Computed properties of La2Pt3In3 (Amm2)

La2Pt3In3 was built from La2Pt3Hg3 (Amm2; itself made from Au3Cd by substitution) by replacing Hg by In.

We optimised the atoms and lattice with plane-wave r2SCAN in VASP, keeping the symmetry. For comparison we relaxed it with PBEsol (GPAW) and LDA (VASP).

Computing times, on virtual CPUs of a shared Intel Xeon server
Method | k-points | One run
r2SCAN (VASP) | 8×7×7 | not given
r2SCAN (GPAW) | 8×7×7 | 17 min on 8 CPUs
PBEsol (GPAW) | 8×7×7 | 7.3 min on 8 CPUs
LDA (VASP) | 8×7×7 | not given
MS2 (VASP) | 8×7×7 | not given
One run is the wall time to compute the 8-atom cell from scratch, at fixed geometry with those k-points, plus any analysis of its bands, orbitals and charges, which differs between methods.

The density of states is a broadened average over interpolated bands, and can be 20% or more from the value at the Fermi level itself.

data_La2Pt3In3
_symmetry_space_group_name_H-M 'Amm2'
_symmetry_Int_Tables_number 38
_cell_length_a 4.616
_cell_length_b 6.264
_cell_length_c 12.928
_cell_angle_alpha 90
_cell_angle_beta 90
_cell_angle_gamma 90
loop_
_atom_site_label
_atom_site_fract_x
_atom_site_fract_y
_atom_site_fract_z
La1 0.5 0 0.3157
La2 0 0 0.7289
Pt1 0 0.249 0.4277
Pt2 0.5 0 0.8774
In1 0 0 0.115
In2 0.5 0.2702 0.0537

Property | Method and value
Formation energy (eV/atom) | r2SCAN gives −0.810, PBEsol gives −0.694, LDA gives −0.713
Volume per atom (Å³) | r2SCAN gives 23.36, PBEsol gives 22.44, LDA gives 21.96
Density of states at E_F (states/eV per atom) | r2SCAN gives 0.47, PBEsol gives 0.48, LDA gives 0.48

It has no band gap in r2SCAN. The machine-learned potential MACE-MPA-0 has no result, as it relaxes the crystal to another structure.